Relaxed structures: Li3BiO4

In Li3BiO4, a fraction x of the Li atoms was replaced by Na. Every composition used one cell of 16 atoms with 6 of these sites, and the atoms and the lattice relaxed.

Li3BiO4 (Fmmm), relaxed in r2SCAN (VASP):
{"group": "Fmmm", "cell": {"a": 6.109, "b": 6.111, "c": 8.474}, "sites": [["Bi", "4b", 0, 0, 0.5], ["Li", "4a", 0, 0, 0], ["Li", "8f", 0.25, 0.25, 0.25], ["O", "8e", 0.25, 0.25, 0], ["O", "8i", 0, 0, 0.2629]]}

Li3BiO4 (started in Fmmm), relaxed in PBEsol (VASP) (doubtful: it relaxed to a cell whose proportions differ from the given one's by over 8%):
{"group": "I4/mmm", "cell": {"a": 4.328, "c": 8.497}, "sites": [["Bi", "2b", 0, 0, 0.5], ["Li", "2a", 0, 0, 0], ["Li", "4d", 0, 0.5, 0.25], ["O", "4c", 0, 0.5, 0], ["O", "4e", 0, 0, 0.263]]}

NaLi2BiO4 (Fmmm), relaxed in r2SCAN (VASP):
{"group": "Fmmm", "cell": {"a": 6.272, "b": 6.274, "c": 8.729}, "sites": [["Bi", "4b", 0, 0, 0.5], ["Li", "8f", 0.25, 0.25, 0.25], ["Na", "4a", 0, 0, 0], ["O", "8e", 0.25, 0.25, 0], ["O", "8i", 0, 0, 0.2707]]}

NaLi2BiO4 (started in Fmmm), relaxed in PBEsol (VASP) (doubtful: it relaxed to a cell whose proportions differ from the given one's by over 8%):
{"group": "I4/mmm", "cell": {"a": 4.443, "c": 8.781}, "sites": [["Bi", "2b", 0, 0, 0.5], ["Li", "4d", 0, 0.5, 0.25], ["Na", "2a", 0, 0, 0], ["O", "4c", 0, 0.5, 0], ["O", "4e", 0, 0, 0.2716]]}

Na2LiBiO4 (Fmmm), relaxed in r2SCAN (VASP):
{"group": "Fmmm", "cell": {"a": 6.229, "b": 6.233, "c": 10.338}, "sites": [["Bi", "4b", 0, 0, 0.5], ["Li", "4a", 0, 0, 0], ["Na", "8f", 0.25, 0.25, 0.25], ["O", "8e", 0.25, 0.25, 0], ["O", "8i", 0, 0, 0.3063]]}

Na2LiBiO4 (started in Fmmm), relaxed in PBEsol (VASP) (doubtful: it relaxed to a cell whose proportions differ from the given one's by over 8%):
{"group": "I4/mmm", "cell": {"a": 4.397, "c": 10.615}, "sites": [["Bi", "2b", 0, 0, 0.5], ["Li", "2a", 0, 0, 0], ["Na", "4d", 0, 0.5, 0.25], ["O", "4c", 0, 0.5, 0], ["O", "4e", 0, 0, 0.3107]]}

Na5LiBi2O8 (Cmmm), relaxed in PBEsol (VASP) (doubtful: it relaxed to a cell whose proportions differ from the given one's by over 8%):
{"group": "Cmmm", "cell": {"a": 6.315, "b": 10.344, "c": 6.313}, "sites": [["Bi", "2b", 0, 0.5, 0], ["Bi", "2d", 0, 0, 0.5], ["Li", "2c", 0, 0.5, 0.5], ["Na", "2a", 0, 0, 0], ["Na", "8m", 0.25, 0.25, 0.253], ["O", "4i", 0, 0.305, 0], ["O", "4j", 0, 0.1936, 0.5], ["O", "8o", 0.2382, 0.5, 0.2613]]}

Na3BiO4 (I4/mmm), relaxed in r2SCAN (VASP):
{"group": "I4/mmm", "cell": {"a": 4.547, "c": 9.872}, "sites": [["Bi", "2b", 0, 0, 0.5], ["Na", "2a", 0, 0, 0], ["Na", "4d", 0, 0.5, 0.25], ["O", "4c", 0, 0.5, 0], ["O", "4e", 0, 0, 0.2969]]}

Na3BiO4 (I4/mmm), relaxed in PBEsol (VASP) (doubtful: it relaxed to a cell whose proportions differ from the given one's by over 8%):
{"group": "I4/mmm", "cell": {"a": 4.549, "c": 10.071}, "sites": [["Bi", "2b", 0, 0, 0.5], ["Na", "2a", 0, 0, 0], ["Na", "4d", 0, 0.5, 0.25], ["O", "4c", 0, 0.5, 0], ["O", "4e", 0, 0, 0.3004]]}
